HoV4FeSn7 (Imm2)

The starting structure is that of CeFe5Ga7 (Imm2), with Ce replaced by Ho, the Fe on one of its sites replaced by V, and Ga replaced by Sn.

Method
VASP relaxed the atoms and the lattice in PBE, with PBE PAW potentials (V_pv, Fe_pv, Sn_d, Ho_3), a 520 eV cutoff, Gaussian smearing of 0.1 eV and 5×5×2 k-points along the computed cell's own vectors. The spins are collinear and spin–orbit coupling is left out, so no moment has an orbital part. An atom's moment is the part within a sphere round it, so the atoms' moments needn't add up to the cell's. In a test, such moments on V to Ni lay typically 0.2 to 0.4 μB from measured ordered moments. In a test, a search of spin orders like the one below ended with antiparallel spins for three in four known antiferromagnets, and with parallel ones for seven in eight ferromagnets.

Computing times, on virtual CPUs of a shared server
Method | k-points | Work | Runs | Total CPU time
PBE (VASP) | 5×5×2 | 1 cell of 26 atoms, relaxed | 9 | 19 h
A total includes any relaxation, mostly from another method's geometry, and further runs for band edges, spin states, other properties or references, whose cells and meshes can differ.

The 4f electrons of Ho are frozen in the core, as in Ho³⁺, so no computed moment includes theirs. By Hund's rules the free ion has 10 μB, from spin and orbit together, and a crystal's field can lower that. The PBE formation energy is against the pure elements, each relaxed by the same method, and has no fitted corrections. In a test on known compounds, such values lay typically 0.05 eV per atom from measured enthalpies, and over 0.18 in one case of ten. It doesn't show whether the crystal is stable against other compounds.

Structure
The crystal is orthorhombic (Imm2). Its 26-atom cell in POSCAR format:
HoV4FeSn7
1.0
5.5601 0 0
-2.7801 4.8706 4.7176
0 -9.7412 9.4353
V Fe Sn Ho
8 2 14 2
Direct
0.9815 0.4973 0.0022
0.5158 0.4973 0.0022
0.7351 0.0044 0.2486
0.2693 0.0044 0.2486
0.4815 0.4973 0.5022
0.0158 0.4973 0.5022
0.2351 0.0044 0.7486
0.7693 0.0044 0.7486
0.3737 0.7474 0.8737
0.8737 0.7474 0.3737
0.1771 0.3541 0.1771
0.3367 0.6734 0.3367
0.3442 0.6885 0.6701
0.1701 0.3402 0.8442
0.615 0.2299 0.115
0.5797 0.1595 0.9018
0.4018 0.8036 0.0797
0.6771 0.3541 0.6771
0.8367 0.6734 0.8367
0.8442 0.6885 0.1701
0.6701 0.3402 0.3442
0.115 0.2299 0.615
0.0797 0.1595 0.4018
0.9018 0.8036 0.5797
0.5001 0.0001 0.5001
0.0001 0.0001 0.0001

Spin moments in μB, without the 4f electrons of Ho, in the same order of atoms:
PBE: 0.19 0.19 −0.20 −0.20 −0.19 −0.19 0.20 0.20 2.40 −2.40 0.01 0.02 −0.01 −0.02 0.00 −0.01 −0.01 −0.01 −0.02 0.01 0.02 0.00 0.01 0.01 0.01 −0.01

Results
Property | Method and value
Net spin moment of the 26-atom cell, without the 4f electrons of Ho | PBE gives 0.00 μB
Formation energy | PBE gives −0.062 eV/atom
Volume | PBE gives 19.66 Å³ per atom

In PBE the state given has antiparallel spins that cancel, and no gap or one of under 0.1 eV. Its spins started with sizes of 3 μB on Fe. The cell was doubled to hold this order. The crystal was first relaxed from a start with parallel spins, and two other patterns of signs were then tried at that geometry. The lower lay 3 meV per atom of Fe below the first state, so it was relaxed in its turn and is the one given. The first had parallel spins, with a net moment of 5.85 μB for this cell. So small a difference leaves the true order open. The relaxation kept the symmetry of the atoms and their starting spins. Any distortions of under 0.02 Å were then averaged out.